Relaxed structures: Ti4CoAl7

The amount of Zn in Ti4CoAl7 was varied, by putting it in place of one Al atom (site 2 of 5) in cells of 24 and 12 atoms. In each cell the atoms and the lattice relaxed.

Ti4CoAl7 (Pmmm), spin-polarized, not the ground state, relaxed in r2SCAN (VASP) (doubtful):
{"group": "Pmmm", "cell": {"a": 3.87, "b": 3.976, "c": 11.913}, "sites": [["Al", "1b", 0.5, 0, 0], ["Al", "1e", 0, 0.5, 0], ["Al", "1h", 0.5, 0.5, 0.5], ["Al", "2r", 0, 0.5, 0.3401], ["Al", "2t", 0.5, 0.5, 0.1765], ["Co", "1c", 0, 0, 0.5], ["Ti", "2q", 0, 0, 0.1606], ["Ti", "2s", 0.5, 0, 0.3447]]}

Zn substituting for Al (site 2 of 5) in Ti4CoAl7 (Pmmm), 7.14% Zn, spin-polarized, not the ground state, relaxed in PBE (VASP):
{"group": "Fmmm", "cell": {"a": 7.76, "b": 7.964, "c": 23.854}, "sites": [["Al", "4b", 0, 0, 0.5], ["Al", "8d", 0.25, 0, 0.25], ["Al", "8e", 0.25, 0.25, 0], ["Al", "8i", 0, 0, 0.1714], ["Al", "8i", 0, 0, 0.3286], ["Al", "16n", 0.2467, 0, 0.0884], ["Co", "8c", 0, 0.25, 0.25], ["Ti", "16j", 0.25, 0.25, 0.1729], ["Ti", "16m", 0, 0.2461, 0.4187], ["Zn", "4a", 0, 0, 0]]}

Zn substituting for Al (site 2 of 5) in Ti4CoAl7 (Pmmm), 14.3% Zn, spin-polarized, not the ground state, relaxed in PBE (VASP):
12
Lattice="3.8646 0 0 0 3.9876 0 0 0 11.9213" pbc="T T T"
Al 1.932 0 0
Zn 0 1.994 0
Ti 0 0 1.953
Al 1.932 1.994 2.093
Ti 1.932 0 4.121
Al 0 1.994 4.076
Co 0 0 5.961
Al 1.932 1.994 5.961
Ti 1.932 0 7.8
Al 0 1.994 7.845
Al 1.932 1.994 9.829
Ti 0 0 9.969

Zn substituting for Al (site 2 of 5) in Ti4CoAl7 (Pmmm), 14.3% Zn, spin-polarized, not the ground state, relaxed in r2SCAN (VASP) (doubtful):
12
Lattice="3.8429 0 0 0 3.9743 0 0 0 11.9063" pbc="T T T"
Al 1.921 0 0
Zn 0 1.987 0
Ti 0 0 1.937
Al 1.921 1.987 2.067
Al 0 1.987 4.035
Ti 1.921 0 4.097
Co 0 0 5.953
Al 1.921 1.987 5.953
Ti 1.921 0 7.81
Al 0 1.987 7.871
Al 1.921 1.987 9.839
Ti 0 0 9.969
